Relaxed structures: GaS

A uniaxial stress strained GaS along [0001]. Positive strain is tensile. The atoms and the rest of the lattice relaxed, so that the only stress is the imposed one.

GaS (P63/mmc), -0.75% uniaxial strain along [0001], relaxed in r2SCAN+D3(BJ) (VASP):
{"group": "P6_3/mmc", "cell": {"a": 3.579, "c": 15.37}, "sites": [["Ga", "4e", 0, 0, 0.1709], ["S", "4f", "1/3", "2/3", 0.1014]]}

GaS (P63/mmc), -0.75% uniaxial strain along [0001], relaxed in rev-vdW-DF2 (Quantum ESPRESSO):
{"group": "P6_3/mmc", "cell": {"a": 3.608, "c": 15.264}, "sites": [["Ga", "4e", 0, 0, 0.1699], ["S", "4f", "1/3", "2/3", 0.0986]]}

GaS (P63/mmc), -0.75% uniaxial strain along [0001], relaxed in LDA (GPAW):
{"group": "P6_3/mmc", "cell": {"a": 3.562, "c": 14.962}, "sites": [["Ga", "4e", 0, 0, 0.1693], ["S", "4f", "1/3", "2/3", 0.0966]]}

GaS (P63/mmc), -1.5% uniaxial strain along [0001], relaxed in r2SCAN+D3(BJ) (VASP):
{"group": "P6_3/mmc", "cell": {"a": 3.581, "c": 15.254}, "sites": [["Ga", "4e", 0, 0, 0.1703], ["S", "4f", "1/3", "2/3", 0.1005]]}

GaS (P63/mmc), -1.5% uniaxial strain along [0001], relaxed in rev-vdW-DF2 (Quantum ESPRESSO):
{"group": "P6_3/mmc", "cell": {"a": 3.611, "c": 15.148}, "sites": [["Ga", "4e", 0, 0, 0.1694], ["S", "4f", "1/3", "2/3", 0.0978]]}

GaS (P63/mmc), -1.5% uniaxial strain along [0001], relaxed in LDA (GPAW):
{"group": "P6_3/mmc", "cell": {"a": 3.565, "c": 14.849}, "sites": [["Ga", "4e", 0, 0, 0.1687], ["S", "4f", "1/3", "2/3", 0.0957]]}

GaS (P63/mmc), -2.25% uniaxial strain along [0001], relaxed in r2SCAN+D3(BJ) (VASP):
{"group": "P6_3/mmc", "cell": {"a": 3.584, "c": 15.138}, "sites": [["Ga", "4e", 0, 0, 0.1698], ["S", "4f", "1/3", "2/3", 0.0997]]}

GaS (P63/mmc), -2.25% uniaxial strain along [0001], relaxed in rev-vdW-DF2 (Quantum ESPRESSO):
{"group": "P6_3/mmc", "cell": {"a": 3.614, "c": 15.033}, "sites": [["Ga", "4e", 0, 0, 0.1688], ["S", "4f", "1/3", "2/3", 0.0969]]}

GaS (P63/mmc), -2.25% uniaxial strain along [0001], relaxed in LDA (GPAW):
{"group": "P6_3/mmc", "cell": {"a": 3.568, "c": 14.736}, "sites": [["Ga", "4e", 0, 0, 0.1682], ["S", "4f", "1/3", "2/3", 0.0948]]}

GaS (P63/mmc), -2.25% uniaxial strain along [0001], other dimensions held, relaxed in r2SCAN+D3(BJ) (VASP):
{"group": "P6_3/mmc", "cell": {"a": 3.577, "c": 15.138}, "sites": [["Ga", "4e", 0, 0, 0.1698], ["S", "4f", "1/3", "2/3", 0.0995]]}

GaS (P63/mmc), -2.25% uniaxial strain along [0001], other dimensions held, relaxed in rev-vdW-DF2 (Quantum ESPRESSO):
{"group": "P6_3/mmc", "cell": {"a": 3.606, "c": 15.033}, "sites": [["Ga", "4e", 0, 0, 0.1689], ["S", "4f", "1/3", "2/3", 0.0967]]}

GaS (P63/mmc), -2.25% uniaxial strain along [0001], other dimensions held, relaxed in LDA (GPAW):
{"group": "P6_3/mmc", "cell": {"a": 3.559, "c": 14.736}, "sites": [["Ga", "4e", 0, 0, 0.1682], ["S", "4f", "1/3", "2/3", 0.0945]]}
